Relaxed structures: InGaTe3

Films of InGaTe3 with (001) faces were cut to different thicknesses. Each has the bulk's composition, and bare surfaces. Indices refer to the conventional cell of the ordered crystal (P21/c). The in-plane lattice was held at the bulk's, and all atoms relaxed.

InGaTe3 (P21/c), relaxed in r2SCAN+rVV10:
{"group": "P2_1/c", "cell": {"a": 7.443, "b": 8.095, "c": 13.355, "beta": 123.36}, "sites": [["Ga", "4e", 0.2836, 0.036, 0.3562], ["In", "4e", 0.0764, 0.7462, 0.9993], ["Te", "4e", 0.0989, 0.5452, 0.1795], ["Te", "4e", 0.2782, 0.0512, 0.1602], ["Te", "4e", 0.4424, 0.7476, 0.9792]]}

The (001) surface of InGaTe3 (P21/c), 5.5 Å film, relaxed in HSE06:
10
Lattice="7.4968 0 0 0 8.2526 0 0 0 17.0204" pbc="T T F"
Te 6.089 6.139 5.818
Te 0.98 1.487 7.045
In 0.527 6.984 7.566
Ga 4.979 5.521 8.044
Te 4.838 2.769 8.175
Te 2.475 5.483 8.846
Ga 2.334 2.732 8.976
In 6.786 1.268 9.454
Te 6.333 6.766 9.976
Te 1.224 2.114 11.203

The (001) surface of InGaTe3 (P21/c), 5.5 Å film, relaxed in PBEsol:
10
Lattice="7.3965 0 0 0 8.0567 0 0 0 17.0204" pbc="T T F"
Te 6.112 5.883 5.788
Te 0.817 1.612 7.046
In 0.58 6.885 7.514
Ga 5.032 5.249 8.022
Te 4.66 2.551 8.145
Te 2.555 5.506 8.876
Ga 2.183 2.808 8.998
In 6.635 1.171 9.506
Te 6.398 6.445 9.975
Te 1.103 2.174 11.233

The (001) surface of InGaTe3 (P21/c), 5.5 Å film, relaxed in r2SCAN:
10
Lattice="7.5159 0 0 0 8.2103 0 0 0 17.0204" pbc="T T F"
Te 6.087 6.109 5.81
Te 0.974 1.509 7.037
In 0.519 6.954 7.552
Ga 5 5.473 8.043
Te 4.84 2.726 8.174
Te 2.492 5.484 8.847
Ga 2.332 2.737 8.977
In 6.812 1.256 9.468
Te 6.357 6.701 9.983
Te 1.244 2.101 11.211

The (001) surface of InGaTe3 (P21/c), 16.6 Å film, relaxed in HSE06:
30
Lattice="7.4968 0 0 0 8.2526 0 0 0 28.0671" pbc="T T F"
Te 7.001 4.966 6.149
Te 0.576 1.171 6.553
Ga 4.827 4.691 7.357
In 0.616 6.959 7.773
Te 4.08 2.362 8.167
Te 3.33 6.311 8.709
In 6.88 1.938 8.897
Ga 2.901 3.944 10.02
Te 6.644 7.632 10.173
Te 0.407 3.821 10.607
Te 3.071 7.883 12.095
Te 4.395 3.778 12.191
Ga 0.473 7.927 12.433
Te 0.14 1.987 13.777
In 3.029 2.057 13.982
In 4.192 6.196 14.085
Te 7.081 6.266 14.29
Ga 6.748 0.326 15.634
Te 2.826 4.474 15.876
Te 4.149 0.37 15.972
Te 6.814 4.432 17.46
Te 0.577 0.621 17.894
Ga 4.32 4.308 18.047
In 0.341 6.314 19.17
Te 3.891 1.942 19.358
Te 3.141 5.891 19.9
In 6.605 1.294 20.295
Ga 2.394 3.562 20.71
Te 6.645 7.082 21.514
Te 0.22 3.287 21.918

The (001) surface of InGaTe3 (P21/c), 16.6 Å film, relaxed in PBEsol:
30
Lattice="7.3965 0 0 0 8.0567 0 0 0 28.0671" pbc="T T F"
Te 6.937 4.807 6.272
Te 0.544 1.326 6.728
Ga 4.737 4.596 7.454
In 0.601 6.864 7.857
Te 3.888 2.275 8.226
Te 3.312 6.278 8.822
In 6.646 1.955 9.075
Ga 2.806 3.908 10.086
Te 6.478 7.409 10.249
Te 0.33 3.85 10.766
Te 3.07 7.773 12.061
Te 4.383 3.656 12.191
Ga 0.473 7.743 12.454
Te 0.058 2.011 13.758
In 2.941 2.032 14.047
In 4.183 6.025 14.021
Te 7.066 6.045 14.309
Ga 6.651 0.314 15.613
Te 2.741 4.4 15.876
Te 4.054 0.284 16.006
Te 6.794 4.207 17.301
Te 0.646 0.647 17.818
Ga 4.318 4.149 17.982
In 0.478 6.102 18.992
Te 3.812 1.778 19.245
Te 3.236 5.782 19.841
In 6.524 1.193 20.21
Ga 2.388 3.46 20.613
Te 6.58 6.731 21.339
Te 0.187 3.25 21.795

The (001) surface of InGaTe3 (P21/c), 16.6 Å film, relaxed in r2SCAN:
30
Lattice="7.5159 0 0 0 8.2103 0 0 0 28.0671" pbc="T T F"
Te 6.991 4.95 6.141
Te 0.556 1.201 6.548
Ga 4.819 4.664 7.345
In 0.594 6.943 7.775
Te 4.072 2.339 8.169
Te 3.334 6.309 8.678
In 6.88 1.952 8.908
Ga 2.903 3.949 10.009
Te 6.646 7.598 10.189
Te 0.418 3.828 10.623
Te 3.075 7.883 12.077
Te 4.404 3.768 12.175
Ga 0.476 7.904 12.435
Te 0.115 1.997 13.793
In 3.025 2.053 14.006
In 4.215 6.158 14.061
Te 7.124 6.213 14.274
Ga 6.764 0.306 15.632
Te 2.835 4.442 15.892
Te 4.164 0.328 15.99
Te 6.822 4.383 17.444
Te 0.594 0.613 17.879
Ga 4.336 4.261 18.059
In 0.359 6.258 19.159
Te 3.905 1.902 19.389
Te 3.167 5.872 19.898
In 6.645 1.268 20.292
Ga 2.421 3.546 20.723
Te 6.683 7.009 21.519
Te 0.249 3.26 21.926

The (001) surface of InGaTe3 (P21/c), 22.1 Å film, relaxed in HSE06:
40
Lattice="7.4968 0 0 0 8.2526 0 0 0 33.5904" pbc="T T F"
Te 7.031 4.804 6.095
Te 0.595 1.011 6.5
Ga 4.853 4.53 7.295
In 0.639 6.8 7.72
Te 4.106 2.205 8.111
Te 3.36 6.161 8.637
In 6.905 1.784 8.844
Ga 2.935 3.798 9.96
Te 6.669 7.478 10.128
Te 0.44 3.671 10.544
Te 3.096 7.773 12.016
Te 4.434 3.677 12.123
Ga 0.503 7.796 12.381
Te 0.184 1.853 13.715
In 3.074 1.954 13.902
In 4.215 6.14 14.025
Te 7.083 6.133 14.238
Ga 6.815 0.201 15.593
Te 2.784 4.431 15.747
Te 4.211 0.327 15.928
Te 6.713 4.454 17.663
Te 0.642 0.304 17.843
Ga 4.108 4.327 17.998
Te 3.84 2.007 19.352
In 6.708 2.013 19.565
In 0.353 6.08 19.688
Te 3.242 5.979 19.875
Ga 2.923 3.67 21.209
Te 6.49 7.803 21.468
Te 0.331 3.647 21.574
Te 2.986 7.798 23.047
Te 4.254 3.352 23.463
Ga 0.492 7.925 23.63
In 4.018 5.91 24.746
Te 0.066 2.034 24.954
Te 6.817 6.331 25.48
In 2.787 2.674 25.871
Ga 6.071 0.404 26.296
Te 2.832 5.137 27.091
Te 3.892 0.677 27.495

The (001) surface of InGaTe3 (P21/c), 22.1 Å film, relaxed in PBEsol:
40
Lattice="7.3965 0 0 0 8.0567 0 0 0 33.5904" pbc="T T F"
Te 6.966 4.622 6.281
Te 0.559 1.142 6.745
Ga 4.754 4.411 7.441
In 0.61 6.682 7.873
Te 3.911 2.091 8.222
Te 3.335 6.103 8.797
In 6.662 1.777 9.09
Ga 2.841 3.737 10.077
Te 6.482 7.229 10.27
Te 0.369 3.67 10.769
Te 3.065 7.64 12.023
Te 4.431 3.541 12.168
Ga 0.483 7.582 12.467
Te 0.095 1.844 13.762
In 2.987 1.918 14.01
In 4.186 5.952 13.998
Te 7.038 5.886 14.324
Ga 6.701 0.166 15.64
Te 2.662 4.343 15.758
Te 4.1 0.23 16.013
Te 6.677 4.258 17.577
Te 0.718 0.315 17.832
Ga 4.076 4.194 17.951
Te 3.739 1.857 19.266
In 6.591 1.924 19.592
In 0.394 5.947 19.581
Te 3.285 5.873 19.828
Ga 2.898 3.553 21.124
Te 6.346 7.569 21.423
Te 0.316 3.612 21.568
Te 3.012 7.698 22.821
Te 4.295 3.201 23.32
Ga 0.539 7.766 23.513
In 4.115 5.806 24.501
Te 0.045 2.075 24.793
Te 6.866 6.12 25.368
In 2.77 2.653 25.718
Ga 6.023 0.382 26.149
Te 2.821 5.17 26.846
Te 3.811 0.594 27.31

The (001) surface of InGaTe3 (P21/c), 22.1 Å film, relaxed in r2SCAN:
40
Lattice="7.5159 0 0 0 8.2103 0 0 0 33.5904" pbc="T T F"
Te 7.026 4.779 6.093
Te 0.578 1.03 6.503
Ga 4.846 4.495 7.282
In 0.618 6.774 7.732
Te 4.1 2.172 8.112
Te 3.366 6.149 8.608
In 6.905 1.79 8.861
Ga 2.941 3.793 9.949
Te 6.665 7.436 10.15
Te 0.456 3.667 10.566
Te 3.089 7.765 11.996
Te 4.448 3.657 12.104
Ga 0.499 7.766 12.39
Te 0.155 1.855 13.741
In 3.067 1.953 13.929
In 4.232 6.093 13.989
Te 7.115 6.073 14.228
Ga 6.819 0.174 15.597
Te 2.788 4.401 15.754
Te 4.216 0.283 15.943
Te 6.735 4.388 17.648
Te 0.647 0.296 17.836
Ga 4.132 4.279 17.993
Te 3.836 1.968 19.363
In 6.719 1.987 19.601
In 0.369 6.058 19.662
Te 3.28 5.96 19.85
Ga 2.936 3.661 21.2
Te 6.503 7.762 21.486
Te 0.346 3.66 21.594
Te 2.979 7.772 23.025
Te 4.286 3.331 23.441
Ga 0.494 7.898 23.642
In 4.046 5.895 24.73
Te 0.069 2.043 24.983
Te 6.851 6.277 25.478
In 2.818 2.669 25.859
Ga 6.105 0.389 26.309
Te 2.857 5.135 27.088
Te 3.925 0.674 27.497

The (001) surface of InGaTe3 (P21/c), 22.1 Å film, relaxed in r2SCAN+rVV10:
40
Lattice="7.4433 0 0 0 8.0951 0 0 0 33.5904" pbc="T T F"
Te 6.958 4.699 6.154
Te 0.551 1.056 6.6
Ga 4.775 4.421 7.333
In 0.591 6.682 7.814
Te 4.005 2.109 8.171
Te 3.336 6.096 8.67
In 6.791 1.788 8.958
Ga 2.895 3.749 10.004
Te 6.552 7.316 10.218
Te 0.425 3.659 10.657
Te 3.061 7.68 12.004
Te 4.426 3.582 12.132
Ga 0.482 7.653 12.427
Te 0.113 1.847 13.775
In 3.016 1.928 13.979
In 4.196 5.991 13.981
Te 7.064 5.947 14.257
Ga 6.742 0.155 15.624
Te 2.723 4.349 15.762
Te 4.147 0.241 15.983
Te 6.698 4.289 17.608
Te 0.679 0.302 17.828
Ga 4.104 4.202 17.967
Te 3.781 1.9 19.333
In 6.649 1.944 19.61
In 0.386 5.975 19.611
Te 3.289 5.895 19.815
Ga 2.92 3.606 21.164
Te 6.419 7.63 21.459
Te 0.341 3.633 21.587
Te 2.977 7.707 22.934
Te 4.294 3.268 23.373
Ga 0.507 7.797 23.586
In 4.054 5.835 24.633
Te 0.066 2.049 24.921
Te 6.84 6.157 25.42
In 2.811 2.635 25.776
Ga 6.07 0.374 26.257
Te 2.851 5.103 26.99
Te 3.887 0.652 27.436
